Relaxed structures: Pd3Cu

Films of Pd3Cu with (0001) faces were cut to different thicknesses. Each has the bulk's composition, and bare surfaces. The in-plane lattice was held at the bulk's, and all atoms relaxed.

Pd3Cu (P63/mmc), relaxed in PBEsol+SOC (our DFT code):
{"group": "P6_3/mmc", "cell": {"a": 5.366, "c": 4.443}, "sites": [["Cu", "2c", "1/3", "2/3", 0.25], ["Pd", "6h", 0.1682, 0.3363, 0.75]]}

Pd3Cu (P63/mmc), relaxed in BEEF-vdW (VASP):
{"group": "P6_3/mmc", "cell": {"a": 5.513, "c": 4.563}, "sites": [["Cu", "2c", "1/3", "2/3", 0.25], ["Pd", "6h", 0.1683, 0.3366, 0.75]]}

Pd3Cu (P63/mmc), relaxed in r2SCAN+SOC (our DFT code):
{"group": "P6_3/mmc", "cell": {"a": 5.405, "c": 4.48}, "sites": [["Cu", "2c", "1/3", "2/3", 0.25], ["Pd", "6h", 0.1684, 0.3367, 0.75]]}

The (0001) surface of Pd3Cu (P63/mmc), 4.4 Å film, relaxed in r2SCAN (our DFT code):
8
Lattice="5.4025 0 0 -2.7013 4.6787 0 0 0 15.2213" pbc="T T F"
Pd 1.358 0.784 6.491
Pd 4.045 0.784 6.491
Pd 2.701 3.111 6.491
Cu 0 3.119 6.589
Cu 2.701 1.56 8.633
Pd 0 1.568 8.73
Pd -1.343 3.895 8.73
Pd 1.343 3.895 8.73

The (0001) surface of Pd3Cu (P63/mmc), 4.4 Å film, relaxed in PBEsol (VASP):
8
Lattice="5.3644 0 0 -2.6822 4.6457 0 0 0 15.2213" pbc="T T F"
Pd 1.349 0.779 6.507
Pd 4.015 0.779 6.507
Pd 2.682 3.088 6.507
Cu 0 3.097 6.57
Cu 2.682 1.549 8.651
Pd 0 1.558 8.715
Pd -1.333 3.867 8.715
Pd 1.333 3.867 8.715

The (0001) surface of Pd3Cu (P63/mmc), 4.4 Å film, relaxed in PBEsol+SOC (our DFT code):
8
Lattice="5.366 0 0 -2.683 4.6471 0 0 0 15.2213" pbc="T T F"
Pd 1.349 0.779 6.505
Pd 4.017 0.779 6.505
Pd 2.683 3.089 6.505
Cu 0 3.098 6.575
Cu 2.683 1.549 8.646
Pd 0 1.558 8.716
Pd -1.334 3.868 8.716
Pd 1.334 3.868 8.716

The (0001) surface of Pd3Cu (P63/mmc), 4.4 Å film, relaxed in BEEF-vdW (VASP):
8
Lattice="5.5132 0 0 -2.7566 4.7745 0 0 0 15.2213" pbc="T T F"
Pd 1.384 0.799 6.466
Pd 4.129 0.799 6.466
Pd 2.757 3.176 6.466
Cu 0 3.183 6.564
Cu 2.757 1.592 8.657
Pd 0 1.598 8.755
Pd -1.372 3.975 8.755
Pd 1.372 3.975 8.755

The (0001) surface of Pd3Cu (P63/mmc), 4.4 Å film, relaxed in r2SCAN+SOC (our DFT code):
8
Lattice="5.4045 0 0 -2.7023 4.6805 0 0 0 15.2213" pbc="T T F"
Pd 1.358 0.784 6.491
Pd 4.046 0.784 6.491
Pd 2.702 3.112 6.491
Cu 0 3.12 6.589
Cu 2.702 1.56 8.633
Pd 0 1.568 8.73
Pd -1.344 3.896 8.73
Pd 1.344 3.896 8.73

The (0001) surface of Pd3Cu (P63/mmc), 6.7 Å film, relaxed in r2SCAN (our DFT code):
12
Lattice="5.4025 0 0 -2.7013 4.6787 0 0 0 17.4425" pbc="T T F"
Pd 1.365 0.788 6.492
Pd 4.038 0.788 6.492
Pd 2.701 3.103 6.492
Cu 0 3.119 6.555
Pd 0 1.568 8.721
Cu 2.701 1.56 8.721
Pd -1.343 3.895 8.721
Pd 1.343 3.895 8.721
Cu 0 3.119 10.888
Pd 1.365 0.788 10.951
Pd 4.038 0.788 10.951
Pd 2.701 3.103 10.951

The (0001) surface of Pd3Cu (P63/mmc), 6.7 Å film, relaxed in PBEsol (VASP):
12
Lattice="5.3644 0 0 -2.6822 4.6457 0 0 0 17.4425" pbc="T T F"
Pd 1.354 0.782 6.515
Pd 4.01 0.782 6.515
Pd 2.682 3.082 6.515
Cu 0 3.097 6.554
Cu 2.682 1.549 8.721
Pd 0 1.556 8.721
Pd -1.335 3.868 8.721
Pd 1.335 3.868 8.721
Pd 1.354 0.782 10.928
Pd 4.01 0.782 10.928
Cu 0 3.097 10.888
Pd 2.682 3.082 10.928

The (0001) surface of Pd3Cu (P63/mmc), 6.7 Å film, relaxed in PBEsol+SOC (our DFT code):
12
Lattice="5.366 0 0 -2.683 4.6471 0 0 0 17.4425" pbc="T T F"
Pd 1.355 0.782 6.514
Pd 4.011 0.782 6.514
Pd 2.683 3.083 6.514
Cu 0 3.098 6.559
Cu 2.683 1.549 8.721
Pd 0 1.557 8.721
Pd -1.335 3.869 8.721
Pd 1.335 3.869 8.721
Pd 1.355 0.782 10.929
Pd 4.011 0.782 10.929
Cu 0 3.098 10.884
Pd 2.683 3.083 10.929

The (0001) surface of Pd3Cu (P63/mmc), 6.7 Å film, relaxed in BEEF-vdW (VASP):
12
Lattice="5.5132 0 0 -2.7566 4.7745 0 0 0 17.4425" pbc="T T F"
Pd 1.391 0.803 6.449
Pd 4.122 0.803 6.449
Pd 2.757 3.168 6.449
Cu 0 3.183 6.503
Pd 0 1.601 8.721
Cu 2.757 1.592 8.721
Pd -1.37 3.974 8.721
Pd 1.37 3.974 8.721
Cu 0 3.183 10.939
Pd 1.391 0.803 10.993
Pd 4.122 0.803 10.993
Pd 2.757 3.168 10.993

The (0001) surface of Pd3Cu (P63/mmc), 6.7 Å film, relaxed in r2SCAN+SOC (our DFT code):
12
Lattice="5.4045 0 0 -2.7023 4.6805 0 0 0 17.4425" pbc="T T F"
Pd 1.365 0.788 6.493
Pd 4.04 0.788 6.493
Pd 2.702 3.104 6.493
Cu 0 3.12 6.555
Pd 0 1.569 8.721
Cu 2.702 1.56 8.721
Pd -1.344 3.896 8.721
Pd 1.344 3.896 8.721
Pd 1.365 0.788 10.95
Pd 4.04 0.788 10.95
Cu 0 3.12 10.888
Pd 2.702 3.104 10.95

The (0001) surface of Pd3Cu (P63/mmc), 8.9 Å film, relaxed in PBEsol+SOC (our DFT code):
16
Lattice="5.366 0 0 -2.683 4.6471 0 0 0 19.6638" pbc="T T F"
Pd 1.351 0.78 6.513
Pd 4.015 0.78 6.513
Pd 2.683 3.087 6.513
Cu 0 3.098 6.565
Cu 2.683 1.549 8.709
Pd 0 1.56 8.731
Pd -1.332 3.867 8.731
Pd 1.332 3.867 8.731
Pd 1.351 0.78 10.933
Pd 4.015 0.78 10.933
Pd 2.683 3.087 10.933
Cu 0 3.098 10.954
Cu 2.683 1.549 13.099
Pd 0 1.56 13.151
Pd -1.332 3.867 13.151
Pd 1.332 3.867 13.151

The (0001) surface of Pd3Cu (P63/mmc), 8.9 Å film, relaxed in BEEF-vdW (VASP):
16
Lattice="5.5132 0 0 -2.7566 4.7745 0 0 0 19.6638" pbc="T T F"
Pd 1.388 0.801 6.415
Pd 4.125 0.801 6.415
Pd 2.757 3.172 6.415
Cu 0 3.183 6.484
Pd 0 1.605 8.703
Cu 2.757 1.592 8.675
Pd -1.367 3.972 8.703
Pd 1.367 3.972 8.703
Pd 1.39 0.802 10.96
Pd 4.124 0.802 10.96
Cu 0 3.183 10.988
Pd 2.757 3.17 10.96
Pd 0 1.602 13.249
Cu 2.757 1.592 13.18
Pd -1.369 3.973 13.249
Pd 1.369 3.973 13.249

The (0001) surface of Pd3Cu (P63/mmc), 8.9 Å film, relaxed in r2SCAN+SOC (our DFT code):
16
Lattice="5.4045 0 0 -2.7023 4.6805 0 0 0 19.6638" pbc="T T F"
Pd 1.361 0.786 6.483
Pd 4.043 0.786 6.483
Pd 2.702 3.109 6.483
Cu 0 3.12 6.552
Pd 0 1.573 8.724
Cu 2.702 1.56 8.695
Pd -1.34 3.894 8.724
Pd 1.34 3.894 8.724
Pd 1.363 0.787 10.94
Pd 4.042 0.787 10.94
Pd 2.702 3.107 10.94
Cu 0 3.12 10.969
Cu 2.702 1.56 13.112
Pd 0 1.572 13.181
Pd -1.341 3.895 13.181
Pd 1.341 3.895 13.181

The (0001) surface of Pd3Cu (P63/mmc), 11.1 Å film, relaxed in r2SCAN (our DFT code):
20
Lattice="5.4025 0 0 -2.7013 4.6787 0 0 0 21.885" pbc="T T F"
Pd 1.361 0.786 6.471
Pd 4.041 0.786 6.471
Cu 0 3.119 6.534
Pd 2.701 3.107 6.471
Pd 0 1.572 8.711
Cu 2.701 1.56 8.686
Pd -1.34 3.893 8.711
Pd 1.34 3.893 8.711
Pd 1.365 0.788 10.943
Pd 4.038 0.788 10.943
Cu 0 3.119 10.943
Pd 2.701 3.103 10.943
Pd 0 1.572 13.174
Cu 2.701 1.56 13.199
Pd -1.34 3.893 13.174
Pd 1.34 3.893 13.174
Pd 1.361 0.786 15.414
Pd 4.041 0.786 15.414
Cu 0 3.119 15.351
Pd 2.701 3.107 15.414

The (0001) surface of Pd3Cu (P63/mmc), 11.1 Å film, relaxed in PBEsol (VASP):
20
Lattice="5.3644 0 0 -2.6822 4.6457 0 0 0 21.885" pbc="T T F"
Pd 1.351 0.78 6.513
Pd 4.014 0.78 6.513
Pd 2.682 3.086 6.513
Cu 0 3.097 6.556
Cu 2.682 1.549 8.711
Pd 0 1.56 8.729
Pd -1.332 3.866 8.729
Pd 1.332 3.866 8.729
Pd 1.353 0.781 10.943
Pd 4.012 0.781 10.943
Cu 0 3.097 10.943
Pd 2.682 3.084 10.943
Cu 2.682 1.549 13.174
Pd 0 1.56 13.156
Pd -1.332 3.866 13.156
Pd 1.332 3.866 13.156
Cu 0 3.097 15.329
Pd 1.351 0.78 15.372
Pd 4.014 0.78 15.372
Pd 2.682 3.086 15.372

The (0001) surface of Pd3Cu (P63/mmc), 11.1 Å film, relaxed in PBEsol+SOC (our DFT code):
20
Lattice="5.366 0 0 -2.683 4.6471 0 0 0 21.885" pbc="T T F"
Pd 1.351 0.78 6.512
Pd 4.015 0.78 6.512
Pd 2.683 3.087 6.512
Cu 0 3.098 6.558
Cu 2.683 1.549 8.709
Pd 0 1.56 8.729
Pd -1.332 3.867 8.729
Pd 1.332 3.867 8.729
Pd 1.354 0.782 10.943
Pd 4.012 0.782 10.943
Cu 0 3.098 10.943
Pd 2.683 3.084 10.943
Cu 2.683 1.549 13.176
Pd 0 1.56 13.156
Pd -1.332 3.867 13.156
Pd 1.332 3.867 13.156
Cu 0 3.098 15.327
Pd 1.351 0.78 15.373
Pd 4.015 0.78 15.373
Pd 2.683 3.087 15.373

The (0001) surface of Pd3Cu (P63/mmc), 11.1 Å film, relaxed in BEEF-vdW (VASP):
20
Lattice="5.5132 0 0 -2.7566 4.7745 0 0 0 21.885" pbc="T T F"
Pd 1.388 0.801 6.388
Pd 4.125 0.801 6.388
Cu 0 3.183 6.443
Pd 2.757 3.172 6.388
Cu 2.757 1.592 8.647
Pd 0 1.604 8.671
Pd -1.367 3.972 8.671
Pd 1.367 3.972 8.671
Pd 1.392 0.804 10.943
Pd 4.121 0.804 10.943
Cu 0 3.183 10.943
Pd 2.757 3.167 10.943
Pd 0 1.604 13.214
Cu 2.757 1.592 13.238
Pd -1.367 3.972 13.214
Pd 1.367 3.972 13.214
Cu 0 3.183 15.442
Pd 1.388 0.801 15.497
Pd 4.125 0.801 15.497
Pd 2.757 3.172 15.497

The (0001) surface of Pd3Cu (P63/mmc), 11.1 Å film, relaxed in r2SCAN+SOC (our DFT code):
20
Lattice="5.4045 0 0 -2.7023 4.6805 0 0 0 21.885" pbc="T T F"
Pd 1.361 0.786 6.474
Pd 4.043 0.786 6.474
Cu 0 3.12 6.537
Pd 2.702 3.109 6.474
Pd 0 1.573 8.712
Cu 2.702 1.56 8.686
Pd -1.34 3.894 8.712
Pd 1.34 3.894 8.712
Pd 1.366 0.789 10.943
Pd 4.039 0.789 10.943
Cu 0 3.12 10.943
Pd 2.702 3.103 10.943
Pd 0 1.573 13.173
Cu 2.702 1.56 13.199
Pd -1.34 3.894 13.173
Pd 1.34 3.894 13.173
Cu 0 3.12 15.349
Pd 1.361 0.786 15.411
Pd 4.043 0.786 15.411
Pd 2.702 3.109 15.411
